Relaxed structures: HfTi3O8

In HfTi3O8, every Ti atom was replaced by V, Zr or Sn. Each began in the structure of HfTi3O8, and the atoms and the lattice relaxed within its symmetry.

HfSn3O8 (Immm), relaxed in PBE:
{"group": "Immm", "cell": {"a": 6.485, "b": 6.837, "c": 6.862}, "sites": [["Hf", "2a", 0, 0, 0], ["O", "4i", 0, 0, 0.3055], ["O", "4j", 0, 0.5, 0.1934], ["O", "8n", 0.2495, 0.3057, 0.5], ["Sn", "2b", 0, 0.5, 0.5], ["Sn", "4f", 0.2479, 0, 0.5]]}

HfZr3O8 (Immm), held on the lattice of HfTi3O8, relaxed in PBE:
{"group": "Immm", "cell": {"a": 6.075, "b": 6.625, "c": 6.678}, "sites": [["Hf", "2a", 0, 0, 0], ["O", "4i", 0, 0, 0.3003], ["O", "4j", 0, 0.5, 0.1991], ["O", "8n", 0.2488, 0.1984, 0], ["Zr", "2b", 0, 0.5, 0.5], ["Zr", "4f", 0.2499, 0, 0.5]]}
